Relaxed structures: WRuO4

Biaxial strain was applied to WRuO4 in the (001) plane. Positive strain is tensile. The atoms and the rest of the lattice relaxed, so that the only stress is the imposed one.

WRuO4 (P-421m), +1% biaxial strain in the (001) plane, relaxed in PBEsol:
{"group": "P-42_1m", "cell": {"a": 4.806, "c": 5.61}, "sites": [["O", "4e", 0.2061, 0.7061, 0.1144], ["O", "4e", 0.2141, 0.7141, 0.6352], ["Ru", "2c", 0, 0.5, 0.3871], ["W", "2c", 0, 0.5, 0.8518]]}

WRuO4 (P-421m), +2% biaxial strain in the (001) plane, relaxed in PBEsol:
{"group": "P-42_1m", "cell": {"a": 4.854, "c": 5.558}, "sites": [["O", "4e", 0.2075, 0.7075, 0.1146], ["O", "4e", 0.2144, 0.7144, 0.6354], ["Ru", "2c", 0, 0.5, 0.3868], ["W", "2c", 0, 0.5, 0.8522]]}

WRuO4 (P-421m), +3% biaxial strain in the (001) plane, relaxed in PBEsol:
{"group": "P-42_1m", "cell": {"a": 4.901, "c": 5.511}, "sites": [["O", "4e", 0.2086, 0.7086, 0.1147], ["O", "4e", 0.2144, 0.7144, 0.6356], ["Ru", "2c", 0, 0.5, 0.3865], ["W", "2c", 0, 0.5, 0.8528]]}

WRuO4 (P-421m), +3% biaxial strain in the (001) plane, other dimensions held, relaxed in PBEsol:
{"group": "P-42_1m", "cell": {"a": 4.901, "c": 5.669}, "sites": [["O", "4e", 0.2057, 0.7057, 0.1136], ["O", "4e", 0.2125, 0.7125, 0.6367], ["Ru", "2c", 0, 0.5, 0.3871], ["W", "2c", 0, 0.5, 0.8519]]}
